Relaxed structures: Sr2Pt2Cd

Shear strain was applied to Sr2Pt2Cd between [100] and [010]. The strain is the decrease of the right angle between them, in hundredths of a radian. Only the atoms relaxed in the strained cells.

Sr2Pt2Cd (Immm), relaxed in r2SCAN (VASP):
{"group": "Immm", "cell": {"a": 4.547, "b": 5.995, "c": 9.168}, "sites": [["Cd", "2a", 0, 0, 0], ["Pt", "4h", 0, 0.2261, 0.5], ["Sr", "4j", 0, 0.5, 0.2006]]}

Sr2Pt2Cd (Immm), +2.25% shear strain between [100] and [010], relaxed in r2SCAN (VASP):
{"group": "C2/m", "cell": {"a": 7.443, "b": 9.168, "c": 4.548, "beta": 126.37}, "sites": [["Cd", "2a", 0, 0, 0], ["Pt", "4i", 0.2262, 0.5, 0.229], ["Sr", "4h", 0, 0.2994, 0.5]]}

Sr2Pt2Cd (Immm), +2.25% shear strain between [100] and [010], relaxed in PBEsol (VASP):
{"group": "C2/m", "cell": {"a": 7.342, "b": 9.088, "c": 4.535, "beta": 126.84}, "sites": [["Cd", "2a", 0, 0, 0], ["Pt", "4i", 0.2287, 0.5, 0.232], ["Sr", "4h", 0, 0.2996, 0.5]]}

Sr2Pt2Cd (Immm), +4.5% shear strain between [100] and [010], relaxed in r2SCAN (VASP):
{"group": "C2/m", "cell": {"a": 7.361, "b": 9.168, "c": 4.549, "beta": 125.55}, "sites": [["Cd", "2a", 0, 0, 0], ["Pt", "4i", 0.2258, 0.5, 0.2313], ["Sr", "4h", 0, 0.2993, 0.5]]}

Sr2Pt2Cd (Immm), +4.5% shear strain between [100] and [010], relaxed in PBEsol (VASP):
{"group": "C2/m", "cell": {"a": 7.261, "b": 9.088, "c": 4.535, "beta": 126.03}, "sites": [["Cd", "2a", 0, 0, 0], ["Pt", "4i", 0.2284, 0.5, 0.2348], ["Sr", "4h", 0, 0.2995, 0.5]]}

Sr2Pt2Cd (Immm), +6.75% shear strain between [100] and [010], relaxed in r2SCAN (VASP):
{"group": "C2/m", "cell": {"a": 7.28, "b": 9.168, "c": 4.551, "beta": 124.72}, "sites": [["Cd", "2a", 0, 0, 0], ["Pt", "4i", 0.2253, 0.5, 0.2333], ["Sr", "4h", 0, 0.299, 0.5]]}

Sr2Pt2Cd (Immm), +6.75% shear strain between [100] and [010], relaxed in PBEsol (VASP):
{"group": "C2/m", "cell": {"a": 7.18, "b": 9.088, "c": 4.537, "beta": 125.21}, "sites": [["Cd", "2a", 0, 0, 0], ["Pt", "4i", 0.2278, 0.5, 0.2373], ["Sr", "4h", 0, 0.2992, 0.5]]}
